Relaxed structures: Nb3VN4

The amount of C in Nb3VN4 was varied, by putting it in place of one N atom (next to 6 Nb) in cells of 32 and 8 atoms. In each cell the atoms and the lattice relaxed.

Nb3VN4 (P-6m2), relaxed in r2SCAN (VASP):
{"group": "P-6m2", "cell": {"a": 2.93, "c": 10.937}, "sites": [["N", "2g", 0, 0, 0.1159], ["N", "2g", 0, 0, 0.372], ["Nb", "1f", "2/3", "1/3", 0.5], ["Nb", "2h", "1/3", "2/3", 0.2432], ["V", "1e", "2/3", "1/3", 0]]}

Nb3VN4 (P-6m2), relaxed in PBE (CP2K):
{"group": "P-6m2", "cell": {"a": 2.954, "c": 10.946}, "sites": [["N", "2g", 0, 0, 0.1158], ["N", "2g", 0, 0, 0.372], ["Nb", "1f", "2/3", "1/3", 0.5], ["Nb", "2h", "1/3", "2/3", 0.2431], ["V", "1e", "2/3", "1/3", 0]]}

C substituting for N (next to 6 Nb) in Nb3VN4 (P-6m2), 6.25% C, relaxed in r2SCAN (VASP):
{"group": "P3m1", "cell": {"a": 5.873, "c": 10.912}, "sites": [["C", "1a", 0, 0, 0.628], ["N", "1a", 0, 0, 0.1159], ["N", "1a", 0, 0, 0.3716], ["N", "1a", 0, 0, 0.8845], ["N", "3d", 0.0013, 0.5006, 0.3716], ["N", "3d", 0.5, 0, 0.628], ["N", "3d", 0.5001, 0.0002, 0.116], ["N", "3d", 0.5007, 0.0013, 0.8846], ["Nb", "1b", "1/3", "2/3", 0.5], ["Nb", "1c", "2/3", "1/3", 0.2441], ["Nb", "1c", "2/3", "1/3", 0.7566], ["Nb", "3d", 0.1663, 0.3326, 0.7554], ["Nb", "3d", 0.1668, 0.3335, 0.2435], ["Nb", "3d", 0.3325, 0.1663, 0.5012], ["V", "1b", "1/3", "2/3", 0.9992], ["V", "3d", 0.3339, 0.1669, 0.9997]]}

C substituting for N (next to 6 Nb) in Nb3VN4 (P-6m2), 6.25% C, relaxed in PBEsol (VASP):
{"group": "P3m1", "cell": {"a": 5.848, "c": 10.77}, "sites": [["C", "1a", 0, 0, 0.628], ["N", "1a", 0, 0, 0.1159], ["N", "1a", 0, 0, 0.3715], ["N", "1a", 0, 0, 0.8845], ["N", "3d", 0, 0.5, 0.628], ["N", "3d", 0.0013, 0.5006, 0.3716], ["N", "3d", 0.5001, 0.0002, 0.1161], ["N", "3d", 0.5006, 0.0013, 0.8845], ["Nb", "1b", "1/3", "2/3", 0.5001], ["Nb", "1c", "2/3", "1/3", 0.244], ["Nb", "1c", "2/3", "1/3", 0.7566], ["Nb", "3d", 0.1664, 0.3329, 0.7557], ["Nb", "3d", 0.1668, 0.3336, 0.2434], ["Nb", "3d", 0.3328, 0.1664, 0.501], ["V", "1b", "1/3", "2/3", 0.9994], ["V", "3d", 0.3338, 0.1669, 0.9997]]}

C substituting for N (next to 6 Nb) in Nb3VN4 (P-6m2), 25% C, relaxed in r2SCAN (VASP):
8
Lattice="2.9583 0 0 -1.4791 2.5619 0 0 0 10.8573" pbc="T T T"
N 0 0 1.263
Nb 0 1.708 2.655
N 0 0 4.023
Nb 1.479 0.854 5.47
C 0 0 6.818
Nb 0 1.708 8.169
N 0 0 9.615
V 1.479 0.854 10.845

C substituting for N (next to 6 Nb) in Nb3VN4 (P-6m2), 25% C, relaxed in PBEsol (VASP):
8
Lattice="2.9432 0 0 -1.4716 2.5488 0 0 0 10.7368" pbc="T T T"
N 0 0 1.25
Nb 0 1.699 2.622
N 0 0 3.974
Nb 1.472 0.85 5.402
C 0 0 6.742
Nb 0 1.699 8.086
N 0 0 9.511
V 1.472 0.85 10.727

C substituting for N (next to 6 Nb) in Nb3VN4 (P-6m2), 25% C, relaxed in PBE (CP2K):
8
Lattice="2.9797 0 0 -1.4899 2.5805 0 0 0 10.8796" pbc="T T T"
N 0 0 1.266
Nb 0 1.72 2.658
N 0 0 4.029
Nb 1.49 0.86 5.479
C 0 0 6.832
Nb 0 1.72 8.189
N 0 0 9.637
V 1.49 0.86 10.868
